TbY2FeGe2 (Pnma)

The starting structure is that of Y3NiGe2 (Pnma), with the Y on one of its sites replaced by Tb, and Ni replaced by Fe.

VASP relaxed the atoms and the lattice in PBE, with PBE PAW potentials (Fe_pv, Ge_d, Y_sv, Tb_3), a 520 eV cutoff, Gaussian smearing of 0.1 eV and 2×6×3 k-points along the computed cell's own vectors. The spins are collinear and spin–orbit coupling is left out, so no moment has an orbital part. An atom's moment is the part within a sphere round it, so the atoms' moments needn't add up to the cell's. In a test, such moments on V to Ni lay typically 0.2 to 0.4 μB from measured ordered moments. In a test, a search of spin orders like the one below ended with antiparallel spins for three in four known antiferromagnets, and with parallel ones for seven in eight ferromagnets.

Computing times, on virtual CPUs of a shared Intel Xeon server
Method | k-points | Work | Runs | Total CPU time
PBE (VASP) | 2×6×3 | 1 cell of 24 atoms, relaxed | 7 | 15 h
A total includes any relaxation, mostly from another method's geometry, and further runs for band edges, spin states, other properties or references, whose cells and meshes can differ.

The 4f electrons of Tb are frozen in the core, as in Tb³⁺, so no computed moment includes theirs. By Hund's rules the free ion has 9 μB, from spin and orbit together, and a crystal's field can lower that. The PBE formation energy is against the pure elements, each relaxed by the same method, and has no fitted corrections. In a test on known compounds, such values lay typically 0.05 eV per atom from measured enthalpies, and over 0.18 in one case of ten. It doesn't show whether the crystal is stable against other compounds.

Net spin moment of the 24-atom cell, without the 4f electrons of Tb: PBE gives 0.00 μB
Formation energy: PBE gives −0.637 eV/atom
Volume: PBE gives 22.53 Å³ per atom

In PBE the state given has antiparallel spins that cancel, and no gap or one of under 0.1 eV. Its spins started with sizes of 3 μB on Fe. The crystal was first relaxed from a start with parallel spins, and two other patterns of signs were then tried at that geometry. The lower lay 1 meV per atom of Fe below the first state, so it was relaxed in its turn and is the one given. The first had parallel spins, with a net moment of 3.55 μB for this cell. So small a difference leaves the true order open. The relaxation kept the symmetry of the atoms and their starting spins. Any distortions of under 0.02 Å were then averaged out.

The crystal is orthorhombic (Pnma). Its 24-atom cell in JSON:
{"lattice_angstrom": [[11.5637, 0.0, 0.0], [0.0, 4.1575, 0.0], [0.0, 0.0, 11.2451]], "species": ["Fe", "Fe", "Fe", "Fe", "Ge", "Ge", "Ge", "Ge", "Ge", "Ge", "Ge", "Ge", "Y", "Y", "Y", "Y", "Y", "Y", "Y", "Y", "Tb", "Tb", "Tb", "Tb"], "fractional": [[0.1293, 0.25, 0.1295], [0.8707, 0.75, 0.8705], [0.3707, 0.75, 0.6295], [0.6293, 0.25, 0.3705], [0.4799, 0.25, 0.6859], [0.5201, 0.75, 0.3141], [0.0201, 0.75, 0.1859], [0.9799, 0.25, 0.8141], [0.3081, 0.25, 0.0068], [0.6919, 0.75, 0.9932], [0.1919, 0.75, 0.5068], [0.8081, 0.25, 0.4932], [0.0551, 0.25, 0.3726], [0.9449, 0.75, 0.6274], [0.4449, 0.75, 0.8726], [0.5551, 0.25, 0.1274], [0.2218, 0.25, 0.7035], [0.7782, 0.75, 0.2965], [0.2782, 0.75, 0.2035], [0.7218, 0.25, 0.7965], [0.379, 0.25, 0.4433], [0.621, 0.75, 0.5567], [0.121, 0.75, 0.9433], [0.879, 0.25, 0.0567]]}

Spin moments in μB, without the 4f electrons of Tb, in the same order of atoms:
PBE: 1.55 −1.55 −1.55 1.55 −0.02 0.02 0.02 −0.02 −0.01 0.01 0.01 −0.01 −0.09 0.09 0.09 −0.09 0.14 −0.14 −0.14 0.14 0.00 0.00 0.00 0.00